Computed properties of CIN (Pmmn)

This crystal was derived from CClN (Pmmn) by replacing Cl by I.

rVV10: plane-wave DFT (our DFT code), gave the structure
HSE06+D3(BJ): hybrid DFT (VASP), at the rVV10 geometry
SevenNet-l3i5+D3(BJ): machine-learned potential, relaxed for itself
r2SCAN+D3(BJ): meta-GGA DFT (our DFT code), relaxed for itself

Computing times, on virtual CPUs of a shared AMD EPYC server
Method | k-points | One run
rVV10 (our DFT code) | 7×5×5 | 18 s on 1 CPU
r2SCAN+D3(BJ) (our DFT code) | 7×5×5 | 17 s on 1 CPU
r2SCAN-L (VASP) | 7×5×5 | not given
HSE06+D3(BJ) (VASP) | 4×3×3 | not given
HISS (our DFT code) | 4×3×3 | 33 s on 1 CPU
HSE06+BSE (VASP) | 9×7×6 | not given
SevenNet-l3i5+D3(BJ) | n/a | under 1 s on 1 CPU
One run is the wall time to compute the 6-atom cell from scratch, at fixed geometry with those k-points, plus any analysis of its bands, orbitals and charges, which differs between methods. The time of a method with +BSE in its name includes its semilocal bands and screening, but not the run whose gap it borrows.

Spin-orbit coupling is left out of the properties listed below, though the crystal holds I. The formation energy's elemental references include diamond-cubic C and the I2 molecule.

The crystal is orthorhombic (Pmmn). Its primitive cell in JSON:
{"lattice_angstrom": [[4.2772, 0.0, 0.0], [0.0, 6.0816, 0.0], [0.0, 0.0, 5.9047]], "species": ["C", "C", "N", "N", "I", "I"], "fractional": [[0.0, 0.0, 0.5069], [0.5, 0.5, 0.4931], [0.5, 0.5, 0.6909], [0.0, 0.0, 0.3091], [0.0, 0.0, 0.8517], [0.5, 0.5, 0.1483]]}

Property | rVV10 | HSE06+D3(BJ) | SevenNet-l3i5+D3(BJ) | r2SCAN+D3(BJ)
Band gap (eV) | 3.57 | 4.89 | n/a | 4.29
Formation energy (eV/atom) | 0.324 | n/a | 0.349 | 0.434
Volume per atom (Å³) | 25.60 | n/a | 26.01 | 26.48
Mean static permittivity | n/a | n/a | n/a | 3.4
Bulk modulus (GPa) | 14 | n/a | 23 | 10
Harmonic-mean electron mass (m_e) | 1.495 | n/a | n/a | 1.142

In rVV10 the gap is nearly direct; the valence edge is mainly I p; the conduction edge is mainly I p and C s. OptB88-vdW in the program VASP disagrees on the harmonic-mean electron mass, giving 2.261 m_e. Excitons were added by the Bethe-Salpeter equation (HSE06+BSE, in VASP), on PBEsol bands moved rigidly to the gap of HSE06+D3(BJ). In tests, such excitons' binding energies lay up to 35% above those of published calculations. The ions are held still. In a polar crystal their screening weakens the real binding, at times severalfold if it is well under 1 eV. The equation's k-mesh and limited bands can put its refractive index 5% off, or 10% near the absorption edge. HSE06's gap is often 1 to 3 eV too narrow in a wide-gap crystal, and about 1 eV in a thin film, which puts the excitons too low by as much, and an index up to 15% too high. In HSE06+BSE, the lowest direct exciton's binding energy is 1.39 eV and the mean refractive index at 589 nm is 2.02. The binding energy counts from the smallest direct gap, and that exciton is dark or weak.

At 0 K, rVV10 finds no imaginary vibration at the zone centre. In rVV10 it is unstable against its elements.